Relaxed structures: Ga2PAs

One point defect at a time was put into Ga2PAs: As vacancy; As interstitial. The perfect cell has 28 atoms. Its lattice was held, and the atoms relaxed.

A neutral As vacancy in Ga2PAs (R3m), 28-atom cell, relaxed in PBE (VASP):
{"group": "R3", "cell": {"a": 10.522, "c": 19.491}, "sites": [["As", "9b", 0.0614, 0.2498, 0.5384], ["As", "9b", 0.14, 0.7247, 0.874], ["Ga", "3a", 0, 0, 0.023], ["Ga", "3a", 0, 0, 0.496], ["Ga", "9b", 0.0486, 0.2358, 0.6653], ["Ga", "9b", 0.0556, 0.2426, 0.1668], ["Ga", "9b", 0.1394, 0.7113, 0.0018], ["Ga", "9b", 0.1802, 0.7028, 0.4978], ["P", "3a", 0, 0, 0.3734], ["P", "9b", 0.0483, 0.2415, 0.042], ["P", "9b", 0.147, 0.7145, 0.3746]]}

A neutral As interstitial in Ga2PAs (R3m), 28-atom cell, spin-polarized, relaxed in PBE (VASP):
29
Lattice="6.497 -5.9655 -1.1481 -6.497 -1.9885 -5.7403 6.497 3.977 -4.5922" pbc="T T T"
Ga 3.124 -3.991 -9.231
Ga 3.194 0.014 -9.209
P 0.822 0.082 -9.088
Ga 6.387 -2.349 -8.303
As 3.98 -2.016 -8.096
P 7.249 -4.151 -6.903
Ga 0.101 -3.993 -6.851
As -2.344 -3.865 -6.866
Ga 0.018 -0.098 -6.865
As -2.462 0.014 -6.911
As 7.532 -1.272 -6.526
P 0.789 -6.042 -5.855
Ga 3.152 -5.976 -5.768
P 0.853 -2.024 -5.769
Ga 3.227 -1.956 -5.759
As 10.572 -1.983 -5.77
Ga 3.139 2.011 -5.777
As 4.022 -3.967 -4.633
Ga 6.501 -3.878 -4.622
As 4.064 0.048 -4.623
Ga 6.516 0.118 -4.404
Ga -0.015 -1.774 -3.582
As -2.465 -1.971 -3.47
P 7.253 -1.95 -3.401
P 0.784 0.135 -2.373
Ga 3.361 -3.858 -2.288
Ga 3.163 0.038 -2.336
P 1.076 -2.962 -1.914
Ga 0.055 -0.051 -0.093
